Relaxed structures: NaCa3Bi2H

Films of NaCa3Bi2H were cut with (010) or (100) faces. Each has the bulk's composition, and bare surfaces. Indices refer to the conventional cell of the ordered crystal (Immm). On the tetragonal axes of the simpler crystal in which Na and Ca aren't told apart, (010) is of the type {100} and (100) is of the type {100}. The in-plane lattice was held at the bulk's, and all atoms relaxed.

NaCa3Bi2H (Immm), relaxed in PBEsol:
{"group": "Immm", "cell": {"a": 4.584, "b": 4.715, "c": 16.844}, "sites": [["Bi", "4j", 0, 0.5, 0.137], ["Ca", "2c", 0, 0, 0.5], ["Ca", "4j", 0, 0.5, 0.3271], ["H", "2b", 0, 0.5, 0.5], ["Na", "2a", 0, 0, 0]]}

NaCa3Bi2H (Immm), relaxed in r2SCAN+SOC:
{"group": "Immm", "cell": {"a": 4.618, "b": 4.749, "c": 17.002}, "sites": [["Bi", "4j", 0, 0.5, 0.1367], ["Ca", "2c", 0, 0, 0.5], ["Ca", "4j", 0, 0.5, 0.3263], ["H", "2b", 0, 0.5, 0.5], ["Na", "2a", 0, 0, 0]]}

The (010) surface of NaCa3Bi2H (Immm), 9.4 Å film, relaxed in r2SCAN:
28
Lattice="17.0175 0 0 0 4.6226 0 0 0 20.076" pbc="T T F"
Ca 0 2.311 6.182
H 8.509 0 6.281
Na 8.509 2.311 6.265
Bi 2.231 0 6.598
Bi 14.787 0 6.598
Ca 5.225 0 6.852
Ca 11.793 0 6.852
Ca 8.509 0 8.666
Bi 6.182 2.311 8.726
Bi 10.835 2.311 8.726
Na 0 0 8.842
Ca 2.749 2.311 8.82
Ca 14.269 2.311 8.82
H 0 2.311 9.082
H 8.509 0 10.994
Na 8.509 2.311 11.234
Bi 2.326 0 11.35
Ca 5.76 0 11.256
Ca 11.258 0 11.256
Bi 14.691 0 11.35
Ca 0 2.311 11.41
Ca 3.284 2.311 13.224
Ca 13.733 2.311 13.224
Bi 6.278 2.311 13.478
Bi 10.74 2.311 13.478
Na 0 0 13.811
H 0 2.311 13.795
Ca 8.509 0 13.894

The (010) surface of NaCa3Bi2H (Immm), 9.4 Å film, relaxed in PBEsol:
28
Lattice="16.8436 0 0 0 4.5836 0 0 0 20.076" pbc="T T F"
Ca 0 2.292 6.239
H 8.422 0 6.337
Na 8.422 2.292 6.297
Bi 2.221 0 6.612
Bi 14.622 0 6.612
Ca 5.199 0 6.882
Ca 11.644 0 6.882
Ca 8.422 0 8.701
Na 0 0 8.842
Ca 2.731 2.292 8.826
Bi 6.121 2.292 8.771
Bi 10.723 2.292 8.771
Ca 14.112 2.292 8.826
H 0 2.292 9.035
H 8.422 0 11.041
Ca 5.691 0 11.25
Ca 11.153 0 11.25
Na 8.422 2.292 11.234
Bi 2.301 0 11.305
Bi 14.542 0 11.305
Ca 0 2.292 11.375
Ca 3.222 2.292 13.194
Ca 13.621 2.292 13.194
Bi 6.201 2.292 13.464
Bi 10.643 2.292 13.464
H 0 2.292 13.739
Na 0 0 13.779
Ca 8.422 0 13.837

The (010) surface of NaCa3Bi2H (Immm), 9.4 Å film, relaxed in r2SCAN+SOC:
28
Lattice="17.0017 0 0 0 4.6181 0 0 0 20.076" pbc="T T F"
Ca 0 2.309 6.196
Na 8.501 2.309 6.241
H 8.501 0 6.281
Bi 2.226 0 6.612
Bi 14.776 0 6.612
Ca 5.221 0 6.842
Ca 11.78 0 6.842
Ca 8.501 0 8.656
Bi 6.177 2.309 8.721
Bi 10.825 2.309 8.721
Ca 2.753 2.309 8.834
Ca 14.248 2.309 8.834
Na 0 0 8.855
H 0 2.309 9.089
H 8.501 0 10.987
Ca 5.748 0 11.242
Ca 11.254 0 11.242
Na 8.501 2.309 11.221
Bi 2.324 0 11.355
Bi 14.678 0 11.355
Ca 0 2.309 11.42
Ca 3.279 2.309 13.234
Ca 13.722 2.309 13.234
Bi 6.275 2.309 13.464
Bi 10.726 2.309 13.464
Na 0 0 13.835
H 0 2.309 13.795
Ca 8.501 0 13.88

The (100) surface of NaCa3Bi2H (Immm), 11.5 Å film, relaxed in r2SCAN:
35
Lattice="17.0175 0 0 0 4.7526 0 0 0 22.171" pbc="T T F"
Na 8.509 2.376 5.615
Bi 6.201 0 6.372
Bi 10.816 0 6.372
H 0 0 6.496
Ca 0 2.376 6.518
Ca 3.219 0 6.823
Ca 13.799 0 6.823
Ca 8.509 0 8.589
Ca 5.78 2.376 8.744
Ca 11.237 2.376 8.744
Na 0 0 8.798
Bi 2.325 2.376 8.78
H 8.509 2.376 8.833
Bi 14.692 2.376 8.78
H 0 0 11.086
Ca 3.069 0 11.086
Bi 6.203 0 11.086
Bi 10.815 0 11.086
Ca 13.948 0 11.086
Ca 0 2.376 11.086
Na 8.509 2.376 11.086
H 8.509 2.376 13.338
Na 0 0 13.373
Bi 2.325 2.376 13.391
Ca 5.78 2.376 13.428
Ca 11.237 2.376 13.428
Bi 14.692 2.376 13.391
Ca 8.509 0 13.582
Ca 3.219 0 15.348
Ca 13.799 0 15.348
H 0 0 15.675
Ca 0 2.376 15.653
Bi 6.201 0 15.799
Bi 10.816 0 15.799
Na 8.509 2.376 16.556

The (100) surface of NaCa3Bi2H (Immm), 11.5 Å film, relaxed in PBEsol:
35
Lattice="16.8436 0 0 0 4.7153 0 0 0 22.171" pbc="T T F"
Na 8.422 2.358 5.679
Bi 6.139 0 6.403
Bi 10.704 0 6.403
H 0 0 6.522
Ca 0 2.358 6.543
Ca 3.165 0 6.851
Ca 13.679 0 6.851
Ca 8.422 0 8.618
Na 0 0 8.811
Bi 2.305 2.358 8.808
Ca 5.713 2.358 8.764
H 8.422 2.358 8.838
Ca 11.13 2.358 8.764
Bi 14.539 2.358 8.808
H 0 0 11.086
Ca 3.009 0 11.086
Bi 6.13 0 11.086
Bi 10.714 0 11.086
Ca 13.835 0 11.086
Ca 0 2.358 11.086
Na 8.422 2.358 11.086
H 8.422 2.358 13.333
Na 0 0 13.36
Bi 2.305 2.358 13.363
Ca 5.713 2.358 13.407
Ca 11.13 2.358 13.407
Bi 14.539 2.358 13.363
Ca 8.422 0 13.553
Ca 3.165 0 15.32
Ca 13.679 0 15.32
H 0 0 15.649
Ca 0 2.358 15.628
Bi 6.139 0 15.768
Bi 10.704 0 15.768
Na 8.422 2.358 16.492

The (100) surface of NaCa3Bi2H (Immm), 11.5 Å film, relaxed in r2SCAN+SOC:
35
Lattice="17.0017 0 0 0 4.7487 0 0 0 22.171" pbc="T T F"
Na 8.501 2.374 5.68
Bi 6.193 0 6.421
Bi 10.809 0 6.421
H 0 0 6.503
Ca 0 2.374 6.498
Ca 3.198 0 6.81
Ca 13.804 0 6.81
Ca 8.501 0 8.61
Ca 5.757 2.374 8.749
Ca 11.245 2.374 8.749
Na 0 0 8.793
Bi 2.321 2.374 8.784
H 8.501 2.374 8.841
Bi 14.681 2.374 8.784
H 0 0 11.086
Ca 3.051 0 11.086
Bi 6.188 0 11.086
Bi 10.814 0 11.086
Ca 13.95 0 11.086
Ca 0 2.374 11.086
Na 8.501 2.374 11.086
H 8.501 2.374 13.33
Na 0 0 13.378
Bi 2.321 2.374 13.387
Ca 5.757 2.374 13.422
Ca 11.245 2.374 13.422
Bi 14.681 2.374 13.387
Ca 8.501 0 13.561
Ca 3.198 0 15.361
Ca 13.804 0 15.361
H 0 0 15.668
Bi 6.193 0 15.75
Bi 10.809 0 15.75
Ca 0 2.374 15.673
Na 8.501 2.374 16.491
